Relaxed structures: Zr2Si4C5

In Zr2Si4C5, every Zr atom was replaced by Ti, Hf or Ta. Each began in the structure of Zr2Si4C5, and the atoms and the lattice relaxed within its symmetry.

Ti2Si4C5 (R-3m), held on the lattice of Zr2Si4C5, relaxed in rVV10:
{"group": "R-3m", "cell": {"a": 3.153, "c": 46.659}, "sites": [["C", "3a", 0, 0, 0], ["C", "6c", 0, 0, 0.1183], ["C", "6c", 0, 0, 0.2716], ["Si", "6c", 0, 0, 0.0766], ["Si", "6c", 0, 0, 0.2004], ["Ti", "6c", 0, 0, 0.3582]]}
